Relaxed structures from a DFT study of interstitial Co in AlN (P63mc)

They can include metastable forms and reference structures, such as a clean host or a free molecule. Learned potentials proposed many of the starting structures, and made any amorphous part.

A periodic cell (Al78CoN78, charge +3), relaxed in r2SCAN:
157
Lattice="10.8748 2.6908 4.9791 6.2141 5.3816 -9.9581 -1.5535 8.0724 9.9581" pbc="T T T"
Al 7.779 6.284 -7.481
N 7.799 6.278 -5.586
N 10.886 6.28 -5.571
N 4.678 6.285 -5.528
Al 4.653 4.486 -5.008
Al 7.777 4.489 -4.984
Al 6.273 7.203 -5.039
Al 9.344 7.175 -4.972
Al 12.433 7.176 -4.963
N 7.753 4.493 -3.078
N 6.341 7.242 -3.137
N 9.36 7.174 -3.074
N 12.443 7.173 -3.051
N 15.533 7.177 -3.052
N 7.786 9.88 -3.084
N 10.887 9.864 -3.058
N 13.986 9.866 -3.051
N 4.585 4.525 -3.011
Al 3.104 3.346 -2.635
Al 4.867 6.396 -2.635
Al 6.238 3.576 -2.458
Al 7.833 6.279 -2.493
Al 10.896 6.272 -2.479
Al 13.987 6.269 -2.482
Al 6.244 9.017 -2.498
Al 9.326 8.969 -2.499
Al 12.432 8.968 -2.483
Al 15.542 8.972 -2.483
Co 3.105 5.38 -1.776
N 3.106 3.675 -0.681
N 4.586 6.233 -0.681
N 1.554 0.913 -0.597
N 6.228 3.581 -0.579
N 7.757 6.272 -0.596
N 10.886 6.281 -0.557
N 6.191 8.959 -0.604
N 9.294 8.963 -0.602
N 13.979 11.643 -0.556
N 4.655 11.666 -0.586
N 7.759 11.665 -0.591
N 10.864 11.685 -0.598
N 13.981 6.257 -0.548
N 12.411 8.977 -0.547
Al 10.817 9.899 -0.06
Al 3.106 1.777 -0.012
Al 7.787 4.479 0.012
Al 10.877 4.471 -0.001
Al 6.231 7.187 -0.012
Al 9.317 7.179 0
Al 12.436 7.178 -0.027
Al 4.661 9.887 0.012
Al 7.75 9.872 -0.006
Al 13.982 9.853 -0.027
Al 6.209 12.558 0.003
Al 9.305 12.57 -0.004
Al 4.726 4.446 0.061
Al 3.107 7.246 0.057
N 10.744 9.94 1.843
N 0.002 1.799 1.914
N 3.108 1.83 1.868
N 1.559 4.489 1.906
N 4.666 4.483 1.912
N 7.773 4.483 1.905
N 10.887 4.491 1.904
N 3.112 7.167 1.906
N 6.196 7.163 1.872
N 9.328 7.181 1.901
N 4.652 9.872 1.905
N 7.727 9.871 1.89
N 12.425 12.541 1.908
N 15.526 12.529 1.904
N 6.204 12.566 1.9
N 9.292 12.59 1.893
N 12.498 7.216 1.97
N 13.979 9.777 1.97
Al 12.216 9.089 2.344
Al 3.111 3.595 2.518
Al 6.231 3.58 2.516
Al 9.321 3.581 2.5
Al 1.554 6.279 2.509
Al 4.665 6.273 2.518
Al 7.761 6.271 2.491
Al 10.847 6.263 2.523
Al 3.111 8.972 2.495
Al 6.193 8.967 2.49
Al 9.251 8.974 2.481
Al 4.661 11.665 2.499
Al 7.752 11.668 2.486
Al 10.832 11.717 2.483
Al 13.975 11.681 2.525
Al 9.319 14.373 2.49
Al 12.431 14.354 2.499
N 12.5 8.926 4.297
N 0.008 3.607 4.381
N 3.115 3.588 4.402
N 6.218 3.585 4.408
N 9.319 3.587 4.401
N 1.557 6.281 4.389
N 4.668 6.271 4.399
N 7.761 6.276 4.387
N 10.86 6.272 4.403
N 3.124 8.953 4.38
N 6.216 8.963 4.387
N 9.33 8.962 4.374
N 4.651 11.667 4.419
N 7.769 11.657 4.386
N 10.881 11.652 4.379
N 13.977 11.673 4.406
N 12.429 14.351 4.4
Al 1.551 9.799 4.919
Al 1.564 4.493 4.982
Al 4.67 4.482 4.999
Al 7.767 4.484 4.996
Al 10.862 4.471 4.995
Al 12.364 7.139 5.035
Al 3.115 7.163 4.982
Al 6.215 7.174 4.991
Al 9.297 7.172 4.988
Al 4.666 9.86 4.979
Al 7.765 9.867 4.977
Al 10.85 9.875 4.963
Al 9.315 12.56 4.977
Al 12.417 12.572 4.993
Al 13.977 15.249 4.994
N 1.549 9.72 6.82
N 10.892 9.846 6.843
N -0.014 7.139 6.876
N 3.118 7.154 6.875
N 6.221 7.179 6.888
N 9.316 7.173 6.881
N 4.651 9.878 6.882
N 7.77 9.869 6.873
N 12.425 12.549 6.893
N 9.32 12.556 6.877
Al 1.559 6.279 7.468
Al 4.67 6.279 7.465
Al 7.766 6.28 7.483
Al 10.865 6.286 7.474
Al -0.031 8.909 7.466
Al 3.137 8.919 7.46
Al 6.221 8.971 7.471
Al 9.318 8.965 7.464
Al 10.865 11.646 7.454
Al 7.769 11.657 7.467
N 10.86 11.634 9.348
N 3.103 8.993 9.353
N 6.218 8.967 9.37
N 9.319 8.961 9.361
N 7.77 11.66 9.367
Al 6.209 7.178 9.961
Al 9.323 7.175 9.958
Al 10.868 9.847 9.958
Al 4.674 9.853 9.969
Al 7.772 9.864 9.958
N 4.665 9.868 11.861
N 7.768 9.863 11.859
Al 9.308 8.956 12.453

A periodic cell (Al78CoN78, charge +1, atomic moments summing to 2 μB), relaxed in r2SCAN:
157
Lattice="10.8748 2.6908 4.9791 6.2141 5.3816 -9.9581 -1.5535 8.0724 9.9581" pbc="T T T"
Co 6.212 5.383 -9.006
Al 7.813 6.311 -7.417
N 4.656 6.28 -5.551
N 10.853 6.272 -5.567
N 7.76 6.281 -5.549
Al 4.652 4.482 -4.963
Al 7.77 4.483 -4.961
Al 6.209 7.184 -4.964
Al 9.319 7.179 -4.963
Al 12.387 7.173 -4.974
N 4.657 4.488 -3.069
N 7.765 4.485 -3.068
N 6.211 7.18 -3.071
N 9.318 7.171 -3.07
N 12.418 7.172 -3.076
N 15.496 7.155 -3.085
N 7.77 9.855 -3.086
N 10.871 9.867 -3.08
N 13.964 9.878 -3.074
Al 3.105 3.593 -2.482
Al 6.21 3.59 -2.482
Al 4.659 6.283 -2.481
Al 7.763 6.279 -2.481
Al 10.867 6.273 -2.477
Al 13.958 6.266 -2.477
Al 6.216 8.971 -2.483
Al 9.323 8.965 -2.49
Al 12.415 8.969 -2.485
Al 15.481 9 -2.441
N 1.546 0.896 -0.568
N 3.104 3.593 -0.581
N 6.211 3.591 -0.585
N 4.659 6.284 -0.583
N 7.765 6.277 -0.585
N 10.876 6.276 -0.576
N 13.979 6.276 -0.584
N 6.218 8.973 -0.583
N 9.333 8.959 -0.594
N 12.433 8.97 -0.59
N 7.851 11.614 -0.632
N 4.661 11.67 -0.566
N 10.892 11.654 -0.594
N 13.989 11.662 -0.587
Al 6.357 12.478 -0.095
Al 3.118 1.804 0.013
Al 1.571 4.522 0.006
Al 4.663 4.492 0.008
Al 7.762 4.487 0.008
Al 10.874 4.486 0.012
Al 3.11 7.183 0.011
Al 6.215 7.174 0.008
Al 9.318 7.173 -0.003
Al 12.43 7.181 0.002
Al 7.789 9.836 0.002
Al 4.662 9.855 0.016
Al 10.879 9.862 0.001
Al 13.974 9.873 0.016
Al 9.36 12.555 0.001
Al 12.435 12.551 -0.001
N -0.004 1.839 1.893
N 3.116 1.805 1.906
N 1.554 4.494 1.904
N 4.663 4.49 1.906
N 7.768 4.482 1.911
N 10.874 4.495 1.925
N 3.107 7.177 1.91
N 6.219 7.176 1.906
N 9.313 7.184 1.893
N 12.437 7.188 1.897
N 4.661 9.851 1.911
N 7.769 9.867 1.898
N 10.875 9.862 1.899
N 13.984 9.875 1.909
N 6.248 12.539 1.894
N 12.425 12.544 1.895
N 9.326 12.554 1.899
N 15.536 12.563 1.913
Al 3.111 3.6 2.494
Al 6.211 3.586 2.491
Al 9.317 3.59 2.487
Al 1.552 6.287 2.499
Al 4.665 6.283 2.492
Al 7.77 6.279 2.491
Al 10.875 6.316 2.455
Al 3.099 8.965 2.5
Al 6.223 8.962 2.499
Al 9.321 8.974 2.493
Al 12.432 8.98 2.495
Al 4.659 11.604 2.543
Al 7.786 11.649 2.503
Al 10.874 11.65 2.494
Al 13.981 11.665 2.499
Al 9.322 14.347 2.494
Al 12.398 14.334 2.453
N 12.342 14.304 4.35
N -0.003 3.592 4.394
N 3.106 3.586 4.391
N 6.212 3.583 4.394
N 9.326 3.585 4.41
N 1.554 6.279 4.401
N 4.665 6.279 4.39
N 7.771 6.28 4.394
N 10.874 6.379 4.351
N 3.106 8.973 4.397
N 6.213 8.972 4.397
N 9.311 8.987 4.391
N 12.431 8.991 4.394
N 4.658 11.66 4.411
N 7.762 11.661 4.396
N 10.859 11.652 4.392
N 13.979 11.669 4.4
Al 10.872 4.651 4.881
Al 13.838 15.167 4.881
Al 1.555 4.48 4.979
Al 4.657 4.488 4.981
Al 7.753 4.492 4.99
Al 3.114 7.177 4.976
Al 6.214 7.179 4.985
Al 9.301 7.212 4.983
Al 1.553 9.866 4.99
Al 4.66 9.858 4.998
Al 7.761 9.872 4.992
Al 10.867 9.868 4.988
Al 12.405 12.527 4.986
Al 9.313 12.554 4.99
N 0.008 7.174 6.903
N 3.12 7.179 6.871
N 6.217 7.182 6.884
N 9.32 7.188 6.881
N 1.55 9.868 6.891
N 4.657 9.867 6.892
N 7.764 9.871 6.892
N 10.871 9.867 6.889
N 9.316 12.555 6.891
N 12.419 12.552 6.884
Al 1.584 6.263 7.431
Al 4.668 6.279 7.467
Al 7.766 6.292 7.474
Al 10.872 6.307 7.48
Al 0.002 8.973 7.469
Al 3.106 8.968 7.472
Al 6.212 8.973 7.479
Al 9.317 8.979 7.483
Al 7.763 11.662 7.484
Al 10.865 11.657 7.484
N 3.103 8.965 9.371
N 6.213 8.969 9.381
N 9.32 8.973 9.387
N 7.766 11.661 9.388
N 10.873 11.659 9.388
Al 9.32 7.177 9.969
Al 4.655 9.871 9.955
Al 7.764 9.867 9.969
Al 10.877 9.866 9.969
N 4.648 9.868 11.851
N 7.761 9.862 11.883
Al 9.322 8.969 12.449

A periodic cell (Al78CoN78, charge -1), relaxed in r2SCAN:
157
Lattice="10.8748 2.6908 4.9791 6.2141 5.3816 -9.9581 -1.5535 8.0724 9.9581" pbc="T T T"
Co 6.226 5.366 -8.349
Al 7.869 6.332 -7.387
N 10.884 6.276 -5.563
N 4.634 6.294 -5.507
N 7.798 6.294 -5.507
Al 4.649 4.478 -4.984
Al 6.215 7.187 -4.984
Al 12.446 7.173 -4.975
Al 9.346 7.187 -4.948
N 4.658 4.482 -3.077
N 7.766 4.484 -3.078
N 6.211 7.177 -3.077
N 9.321 7.183 -3.058
N 12.396 7.169 -3.076
N 7.768 9.867 -3.075
N 10.865 9.867 -3.076
N 13.937 9.888 -3.084
N 15.42 7.124 -3.027
Al 3.109 3.58 -2.49
Al 6.211 3.584 -2.499
Al 4.662 6.275 -2.494
Al 7.762 6.28 -2.499
Al 10.863 6.277 -2.482
Al 13.941 6.258 -2.474
Al 6.214 8.968 -2.49
Al 9.316 8.975 -2.477
Al 12.413 8.961 -2.486
Al 15.442 9.021 -2.41
N 1.602 0.919 -0.663
N 4.664 11.604 -0.665
N 3.113 3.59 -0.59
N 6.212 3.583 -0.598
N 4.664 6.277 -0.59
N 7.768 6.277 -0.598
N 10.869 6.275 -0.588
N 13.96 6.267 -0.573
N 6.223 8.961 -0.589
N 9.322 8.969 -0.581
N 12.423 8.965 -0.582
N 7.76 11.663 -0.59
N 10.875 11.657 -0.586
N 13.977 11.659 -0.59
Al 3.112 1.791 -0.008
Al 1.548 4.467 0.003
Al 4.662 4.483 -0.004
Al 7.763 4.484 -0.017
Al 10.873 4.48 -0.011
Al 3.108 7.169 -0.001
Al 6.218 7.173 -0.002
Al 9.318 7.172 0.001
Al 12.42 7.169 0.01
Al 4.666 9.861 -0.009
Al 7.766 9.874 0.009
Al 10.872 9.865 0.008
Al 13.961 9.875 0.032
Al 6.175 12.578 0.013
Al 9.313 12.55 0.011
Al 12.428 12.557 0.005
N 3.158 1.819 1.898
N 1.566 4.507 1.901
N 4.667 4.493 1.897
N 7.757 4.487 1.871
N 10.878 4.48 1.874
N 3.108 7.17 1.897
N 6.222 7.166 1.899
N 9.327 7.161 1.899
N 12.427 7.169 1.907
N 4.667 9.812 1.896
N 7.794 9.837 1.909
N 10.885 9.858 1.907
N 13.973 9.865 1.923
N 9.361 12.547 1.909
N 15.535 12.538 1.881
N 12.441 12.556 1.902
N -0.007 1.914 1.951
N 6.337 12.495 1.959
Al 3.113 3.604 2.491
Al 6.217 3.587 2.487
Al 9.315 3.589 2.454
Al 1.558 6.284 2.487
Al 4.664 6.282 2.49
Al 7.772 6.268 2.488
Al 10.877 6.259 2.495
Al 9.337 8.95 2.494
Al 3.1 8.959 2.486
Al 6.232 8.956 2.492
Al 12.429 8.957 2.503
Al 7.817 11.633 2.511
Al 10.898 11.654 2.497
Al 13.988 11.661 2.499
Al 9.345 14.343 2.492
Al 12.444 14.353 2.494
Al 4.665 11.544 2.572
N 9.277 3.61 4.316
N 0.003 3.608 4.404
N 3.11 3.592 4.395
N 6.206 3.586 4.388
N 1.558 6.282 4.384
N 4.662 6.279 4.391
N 7.766 6.281 4.388
N 10.877 6.257 4.386
N 3.109 8.963 4.387
N 6.219 8.963 4.396
N 9.33 8.957 4.393
N 12.429 8.959 4.397
N 7.793 11.644 4.416
N 10.888 11.655 4.395
N 13.982 11.65 4.395
N 12.444 14.354 4.386
N 4.66 11.625 4.452
Al 10.877 4.427 4.991
Al 1.556 4.491 4.986
Al 4.663 4.485 4.982
Al 7.767 4.481 4.969
Al 3.107 7.173 4.981
Al 6.217 7.17 4.981
Al 9.332 7.157 4.984
Al 4.661 9.839 5.01
Al 1.554 9.86 4.973
Al 7.777 9.854 4.986
Al 10.879 9.86 4.982
Al 6.226 12.549 4.973
Al 9.336 12.554 4.987
Al 12.44 12.566 4.986
Al 14.03 15.27 4.99
N 0.006 7.168 6.854
N 3.106 7.172 6.879
N 6.207 7.179 6.88
N 9.309 7.197 6.882
N 1.57 9.865 6.86
N 4.66 9.853 6.898
N 7.761 9.865 6.884
N 10.871 9.863 6.88
N 12.412 12.534 6.884
N 9.317 12.556 6.886
Al 0.01 8.967 7.435
Al 1.548 6.28 7.477
Al 4.658 6.277 7.474
Al 7.763 6.288 7.468
Al 10.877 6.32 7.482
Al 3.104 8.962 7.479
Al 6.212 8.965 7.476
Al 9.315 8.975 7.465
Al 7.761 11.66 7.46
Al 10.867 11.651 7.465
N 3.118 8.963 9.375
N 6.217 8.965 9.369
N 9.32 8.969 9.36
N 7.765 11.658 9.357
N 10.873 11.654 9.36
Al 7.769 9.865 9.948
Al 10.876 9.862 9.948
Al 9.318 7.174 9.953
Al 4.665 9.864 9.958
N 7.771 9.863 11.832
N 4.677 9.867 11.856
Al 9.324 8.957 12.413

A periodic cell (Al78CoN78, atomic moments summing to 1 μB), relaxed in r2SCAN:
157
Lattice="10.8748 2.6908 4.9791 6.2141 5.3816 -9.9581 -1.5535 8.0724 9.9581" pbc="T T T"
Co 6.311 5.323 -8.48
Al 7.855 6.346 -7.354
N 10.876 6.276 -5.559
N 4.646 6.287 -5.524
N 7.787 6.29 -5.499
Al 4.648 4.484 -4.957
Al 6.21 7.187 -4.958
Al 12.429 7.178 -4.974
Al 9.345 7.189 -4.94
N 4.656 4.487 -3.063
N 7.767 4.485 -3.062
N 6.21 7.18 -3.064
N 9.323 7.18 -3.055
N 12.406 7.176 -3.073
N 15.447 7.158 -3.066
N 7.769 9.858 -3.08
N 10.866 9.87 -3.074
N 13.952 9.884 -3.079
Al 3.106 3.585 -2.477
Al 6.21 3.586 -2.484
Al 4.659 6.281 -2.476
Al 7.764 6.284 -2.484
Al 10.869 6.278 -2.474
Al 13.949 6.272 -2.477
Al 6.214 8.974 -2.479
Al 9.32 8.972 -2.476
Al 12.413 8.969 -2.484
Al 15.461 9.012 -2.42
N 1.572 0.908 -0.618
N 3.107 3.589 -0.578
N 6.209 3.587 -0.588
N 4.661 6.282 -0.579
N 7.766 6.282 -0.589
N 10.875 6.278 -0.58
N 13.974 6.276 -0.577
N 6.218 8.972 -0.578
N 9.329 8.966 -0.581
N 12.43 8.968 -0.582
N 4.662 11.641 -0.616
N 7.811 11.637 -0.62
N 10.886 11.657 -0.585
N 13.983 11.661 -0.586
Al 6.271 12.528 -0.074
Al 3.108 1.794 0.009
Al 1.549 4.48 0.007
Al 4.66 4.487 0.006
Al 7.759 4.489 -0.008
Al 10.875 4.485 0
Al 3.106 7.175 0.009
Al 6.216 7.178 0.007
Al 9.32 7.173 0.004
Al 12.425 7.176 0.012
Al 4.663 9.868 0.01
Al 7.779 9.859 0.009
Al 10.878 9.865 0.009
Al 13.967 9.876 0.03
Al 9.336 12.552 0.009
Al 12.433 12.557 0.008
N 3.139 1.815 1.914
N -0.027 1.877 1.913
N 1.554 4.493 1.907
N 4.662 4.495 1.904
N 7.751 4.493 1.88
N 10.875 4.486 1.893
N 3.103 7.172 1.908
N 6.217 7.175 1.905
N 9.323 7.17 1.901
N 12.431 7.176 1.908
N 4.66 9.831 1.915
N 7.788 9.845 1.909
N 10.883 9.862 1.909
N 13.979 9.87 1.922
N 6.347 12.486 1.885
N 9.356 12.552 1.909
N 12.44 12.555 1.905
N 15.537 12.552 1.899
Al 3.114 3.607 2.498
Al 6.211 3.591 2.489
Al 9.305 3.598 2.453
Al 1.552 6.281 2.495
Al 4.663 6.285 2.494
Al 7.768 6.277 2.489
Al 10.875 6.278 2.486
Al 3.096 8.957 2.498
Al 6.229 8.96 2.5
Al 9.335 8.956 2.498
Al 12.431 8.966 2.505
Al 7.827 11.63 2.51
Al 10.896 11.655 2.501
Al 13.988 11.664 2.505
Al 9.341 14.347 2.498
Al 12.43 14.351 2.484
Al 4.646 11.553 2.607
N 9.266 3.62 4.324
N -0.002 3.595 4.399
N 3.108 3.59 4.398
N 6.202 3.59 4.391
N 1.555 6.278 4.396
N 4.662 6.282 4.393
N 7.763 6.288 4.39
N 10.871 6.286 4.38
N 3.108 8.969 4.397
N 6.216 8.971 4.402
N 9.325 8.969 4.397
N 12.429 8.967 4.401
N 7.783 11.654 4.41
N 10.883 11.659 4.4
N 13.984 11.66 4.404
N 12.42 14.35 4.378
N 4.66 11.638 4.462
Al 10.844 4.486 4.94
Al 13.964 15.274 4.94
Al 1.553 4.483 4.984
Al 4.658 4.491 4.985
Al 7.749 4.495 4.973
Al 3.109 7.175 4.981
Al 6.214 7.177 4.986
Al 9.32 7.176 4.985
Al 4.66 9.84 5.02
Al 1.554 9.865 4.984
Al 7.774 9.861 4.994
Al 10.877 9.865 4.988
Al 6.228 12.55 5.001
Al 9.332 12.556 4.994
Al 12.433 12.563 4.988
N 0.008 7.171 6.88
N 3.114 7.177 6.876
N 6.211 7.183 6.884
N 9.311 7.195 6.885
N 1.56 9.869 6.878
N 4.657 9.858 6.906
N 7.763 9.869 6.892
N 10.873 9.868 6.887
N 9.32 12.558 6.893
N 12.421 12.552 6.888
Al 1.569 6.269 7.45
Al 4.663 6.28 7.474
Al 7.762 6.292 7.473
Al 10.865 6.31 7.479
Al 0.003 8.974 7.452
Al 3.102 8.964 7.483
Al 6.213 8.969 7.483
Al 9.318 8.978 7.476
Al 7.766 11.661 7.478
Al 10.872 11.657 7.476
N 3.108 8.965 9.381
N 6.216 8.968 9.378
N 9.321 8.971 9.375
N 7.765 11.662 9.374
N 10.875 11.659 9.375
Al 9.319 7.176 9.963
Al 4.661 9.868 9.961
Al 7.767 9.868 9.959
Al 10.876 9.865 9.96
N 4.667 9.87 11.859
N 7.767 9.867 11.851
Al 9.32 8.966 12.432

A periodic cell (Al78CoN78, charge +2, atomic moments summing to 2.8 μB), relaxed in r2SCAN:
157
Lattice="10.8748 2.6908 4.9791 6.2141 5.3816 -9.9581 -1.5535 8.0724 9.9581" pbc="T T T"
Co 6.211 5.383 -9.025
Al 7.844 6.329 -7.391
N 10.846 6.273 -5.568
N 4.654 6.28 -5.54
N 7.761 6.282 -5.54
Al 9.32 7.184 -4.952
Al 12.379 7.174 -4.976
Al 4.656 4.484 -4.949
Al 7.765 4.485 -4.945
Al 6.208 7.18 -4.948
N 4.661 4.487 -3.063
N 7.769 4.484 -3.059
N 6.213 7.175 -3.062
N 9.325 7.171 -3.064
N 12.429 7.176 -3.08
N 15.545 7.183 -3.1
N 7.768 9.848 -3.092
N 10.87 9.867 -3.084
N 13.959 9.881 -3.075
Al 3.107 3.594 -2.481
Al 6.213 3.589 -2.474
Al 4.658 6.282 -2.474
Al 7.768 6.278 -2.473
Al 10.874 6.272 -2.477
Al 13.962 6.267 -2.485
Al 6.217 8.968 -2.481
Al 9.324 8.965 -2.489
Al 12.409 8.972 -2.483
Al 15.448 9.018 -2.412
N 1.529 0.886 -0.572
N 3.096 3.589 -0.582
N 6.212 3.591 -0.578
N 4.657 6.285 -0.578
N 7.766 6.277 -0.578
N 10.884 6.273 -0.577
N 13.995 6.281 -0.596
N 6.213 8.98 -0.582
N 9.335 8.954 -0.593
N 12.434 8.97 -0.59
N 7.862 11.606 -0.638
N 4.659 11.689 -0.57
N 10.896 11.654 -0.596
N 13.993 11.66 -0.586
Al 6.367 12.471 -0.155
Al 3.118 1.804 0.011
Al 1.572 4.53 0.002
Al 4.66 4.49 0.003
Al 7.766 4.485 0.008
Al 10.879 4.485 0.01
Al 3.108 7.187 0.005
Al 6.213 7.176 0.005
Al 9.323 7.169 -0.004
Al 12.437 7.181 -0.005
Al 7.791 9.829 0
Al 4.659 9.854 0.016
Al 10.879 9.862 -0.001
Al 13.969 9.876 0.024
Al 9.367 12.553 -0.004
N -0.006 1.782 1.878
N 3.121 1.808 1.903
N 1.552 4.483 1.898
N 4.662 4.49 1.9
N 7.768 4.484 1.914
N 10.874 4.501 1.93
N 3.102 7.171 1.904
N 6.213 7.173 1.902
N 9.306 7.188 1.892
N 12.443 7.189 1.89
N 4.657 9.843 1.908
N 7.758 9.872 1.895
N 10.87 9.866 1.898
N 13.982 9.872 1.912
N 12.423 12.541 1.892
N 6.198 12.568 1.879
N 9.313 12.559 1.894
N 15.537 12.56 1.912
Al 10.875 6.329 2.441
Al 12.387 14.328 2.441
Al 3.115 3.605 2.496
Al 6.208 3.59 2.492
Al 9.317 3.591 2.468
Al 1.549 6.281 2.497
Al 4.66 6.28 2.494
Al 7.764 6.282 2.491
Al 3.095 8.954 2.499
Al 6.22 8.954 2.5
Al 9.317 8.978 2.49
Al 12.426 8.981 2.493
Al 7.78 11.651 2.494
Al 10.868 11.653 2.489
Al 13.98 11.662 2.495
Al 9.326 14.35 2.494
Al 4.658 11.566 2.569
N 10.872 6.393 4.345
N 12.328 14.297 4.345
N -0.003 3.575 4.382
N 3.107 3.584 4.39
N 6.217 3.581 4.394
N 9.341 3.576 4.41
N 1.553 6.276 4.398
N 4.664 6.278 4.39
N 7.774 6.278 4.394
N 3.106 8.973 4.395
N 6.212 8.972 4.396
N 9.302 8.993 4.389
N 12.428 8.997 4.392
N 10.849 11.65 4.387
N 4.658 11.657 4.42
N 7.747 11.671 4.384
N 13.977 11.678 4.396
Al 10.872 4.664 4.824
Al 13.826 15.16 4.825
Al 1.554 4.477 4.972
Al 4.658 4.488 4.977
Al 7.75 4.494 4.991
Al 3.113 7.176 4.971
Al 6.212 7.177 4.981
Al 9.296 7.219 4.981
Al 1.556 9.867 4.985
Al 4.659 9.851 5.006
Al 7.755 9.879 4.991
Al 10.862 9.867 4.987
Al 12.396 12.52 4.982
Al 9.307 12.555 4.988
N 0.014 7.17 6.905
N 3.123 7.181 6.866
N 6.216 7.183 6.879
N 9.32 7.177 6.878
N 1.552 9.87 6.89
N 4.661 9.867 6.896
N 7.767 9.87 6.892
N 10.872 9.867 6.889
N 9.318 12.554 6.889
N 12.426 12.558 6.879
Al 1.595 6.255 7.417
Al 0.004 8.973 7.445
Al 4.669 6.278 7.465
Al 7.759 6.296 7.477
Al 10.872 6.302 7.472
Al 3.109 8.968 7.47
Al 6.215 8.971 7.481
Al 9.32 8.975 7.481
Al 7.768 11.659 7.49
Al 10.868 11.658 7.479
N 3.096 8.963 9.37
N 6.215 8.97 9.383
N 9.323 8.969 9.386
N 7.771 11.659 9.394
N 10.876 11.659 9.384
Al 6.224 7.169 9.953
Al 9.324 7.174 9.965
Al 4.654 9.869 9.95
Al 7.767 9.863 9.967
Al 10.879 9.864 9.963
N 4.645 9.873 11.847
N 7.755 9.859 11.888
Al 9.323 8.968 12.425

A periodic cell (Al32CoN32, charge +3), relaxed in HSE06:
65
Lattice="7.7677 2.6908 -4.9791 -1.5535 8.0724 -4.9791 7.7677 2.6908 4.9791" pbc="T T T"
N 7.628 9.911 -8.115
N 4.595 9.857 -8.042
Al 6.138 8.954 -7.479
N 7.764 6.245 -5.567
N 6.224 8.944 -5.591
N 9.4 8.888 -5.646
N 10.871 11.625 -5.567
N 4.663 6.257 -5.513
N 3.096 8.93 -5.524
Al 7.74 4.461 -4.963
Al 3.093 7.127 -4.974
Al 6.241 7.169 -5.014
Al 4.669 9.826 -4.96
Al 7.754 9.838 -4.992
Al 12.403 12.54 -4.963
Al 9.261 7.106 -4.906
Al 10.874 9.898 -4.906
N 7.711 4.492 -3.062
N 10.864 4.455 -3.083
N 6.33 7.212 -3.12
N 4.656 9.821 -3.066
N 7.792 9.816 -3.099
N 13.97 9.836 -3.083
N 1.627 4.506 -2.99
N 4.559 4.508 -2.984
N 3.095 7.047 -2.99
N 9.35 7.139 -3.044
N 12.434 7.136 -3.039
N 10.89 9.805 -3.044
Al 3.099 3.315 -2.614
Al 1.328 6.373 -2.613
Al 4.862 6.368 -2.613
Al 9.266 3.608 -2.5
Al 7.806 6.259 -2.453
Al 3.105 8.947 -2.463
Al 9.326 8.931 -2.458
Al 6.23 8.973 -2.492
Al 10.879 11.583 -2.453
Al 6.201 3.559 -2.438
Al 10.889 6.239 -2.448
Al 12.438 8.922 -2.447
Co 3.098 5.351 -1.761
N 3.106 3.65 -0.667
N 4.576 6.194 -0.667
N 1.537 0.895 -0.599
N 6.222 3.547 -0.559
N 9.316 3.538 -0.612
N 6.176 8.931 -0.599
N 10.862 6.234 -0.534
N 7.764 6.253 -0.545
N 13.954 6.259 -0.548
N 9.295 8.948 -0.545
Al 3.093 1.75 0.004
Al 7.775 4.444 0.019
Al 10.862 4.411 -0.035
Al 6.214 7.156 0.004
Al 9.324 7.158 0.005
Al 12.404 7.153 0.006
Al 7.711 9.863 -0.045
Al 4.721 4.413 0.08
N 10.87 4.312 1.859
N 7.773 4.456 1.914
Al 6.22 3.547 2.523
Al 9.295 3.518 2.487
Al 7.755 6.237 2.516

A periodic cell (Al32CoN32, charge +2, net moment 3 μB), relaxed in HSE06:
65
Lattice="7.7677 2.6908 -4.9791 -1.5535 8.0724 -4.9791 7.7677 2.6908 4.9791" pbc="T T T"
Co 6.216 10.76 -9.015
N 4.678 9.88 -8.064
N 7.746 9.877 -8.064
Al 3.104 8.959 -7.452
Al 6.21 8.877 -7.368
N 4.699 6.263 -5.553
N 7.768 6.392 -5.603
N 3.11 8.965 -5.556
N 9.307 8.976 -5.568
N 10.776 11.601 -5.604
N 6.203 8.983 -5.512
Al 7.771 4.672 -5.119
Al 12.266 12.459 -5.118
Al 4.667 4.479 -4.951
Al 3.158 7.165 -4.979
Al 9.34 7.199 -4.973
Al 10.864 9.836 -4.973
Al 6.204 7.195 -4.936
Al 4.645 9.871 -4.935
Al 7.771 9.864 -4.939
N 1.559 4.494 -3.089
N 4.638 4.496 -3.058
N 7.764 4.461 -3.085
N 10.882 4.493 -3.076
N 3.1 7.163 -3.088
N 9.327 7.153 -3.08
N 10.897 9.871 -3.081
N 13.977 9.855 -3.075
N 6.219 7.176 -3.044
N 12.436 7.17 -3.049
N 4.655 9.858 -3.03
N 7.785 9.855 -3.033
Al 3.094 3.589 -2.471
Al 1.563 6.272 -2.486
Al 4.653 6.286 -2.471
Al 7.774 6.285 -2.473
Al 10.889 6.278 -2.473
Al 3.086 8.944 -2.521
Al 9.365 8.943 -2.524
Al 6.22 8.969 -2.481
Al 12.435 8.956 -2.473
Al 6.127 3.637 -2.389
Al 9.399 3.635 -2.391
N 3.103 3.584 -0.575
N 4.662 6.281 -0.575
N 7.772 6.275 -0.577
N 10.906 6.251 -0.575
N 9.431 8.905 -0.632
N 1.525 0.872 -0.547
N 6.203 3.593 -0.533
N 9.303 3.589 -0.534
N 14.025 6.252 -0.543
N 6.22 9.005 -0.546
Al 7.94 9.766 -0.142
Al 3.11 1.798 0.014
Al 4.642 4.494 0.036
Al 7.755 4.494 0.043
Al 10.853 4.482 0.042
Al 9.355 7.135 0
Al 6.212 7.169 0.015
N 7.771 4.492 1.949
N 10.876 4.479 1.934
Al 6.217 3.586 2.498
Al 9.324 3.581 2.497
Al 7.778 6.308 2.459
